LuTaO4 (I-4m2)

LuTaO4 was modelled from ScTaO4 (I-4m2; itself made from TiO2 by substitution) by replacing Sc by Lu.

PBE: plane-wave DFT (VASP), gave the structure
MACE-MPA-0: machine-learned potential, relaxed for itself
LAK: meta-GGA DFT (VASP), at the PBE geometry

Computing times, on virtual CPUs of a shared server
Method | k-points | One run
PBE (VASP) | 10×10×10 | 1.9 min on 1 CPU
LAK (VASP) | 10×10×10 | 3.5 min on 2 CPUs
MACE-MPA-0 | n/a | under 1 s on 1 CPU
One run is the wall time to compute the 6-atom cell from scratch, at fixed geometry with those k-points, plus any analysis of its bands, orbitals and charges, which differs between methods.

PBE (VASP): With the Lu_3 pseudopotential, Lu's bonds to O and F come out up to about 1% shorter than in all-electron runs with the same functional, and volumes up to 4% smaller.

The crystal is tetragonal (I-4m2). Its primitive cell in extended XYZ format, in Å:
6
Lattice="0 -3.9988 0 -3.9988 0 0 1.9994 -1.9994 -5.3977" pbc="T T T"
O -1.999 -3.999 -0.718
O -1.999 -1.999 -3.004
O -1.999 -3.999 -4.68
O 0 -3.999 -2.393
Lu 0 0 0
Ta -1.999 -3.999 -2.699

Lu has 6 O at 2.12 to 2.39 Å; Ta has 6 O at 1.98 to 2.02 Å.

At 0 K, MACE-MPA-0 finds no imaginary vibration in a supercell of 48 atoms.

Property | Method and value
Band gap (eV) | PBE gives 2.63, LAK gives 3.27
Formation energy (eV/atom) | PBE gives −3.271, MACE-MPA-0 gives −3.444
Volume per atom (Å³) | PBE gives 14.39, MACE-MPA-0 gives 14.45
Bulk modulus (GPa) | MACE-MPA-0 gives 170
Harmonic-mean hole mass (m_e) | PBE gives 2.95

In PBE the gap is indirect; the valence edge is mainly O p; the conduction edge is mainly Ta d.

A sample of this composition has been made, with a cell that fits P2/c (Dias et al., 2016).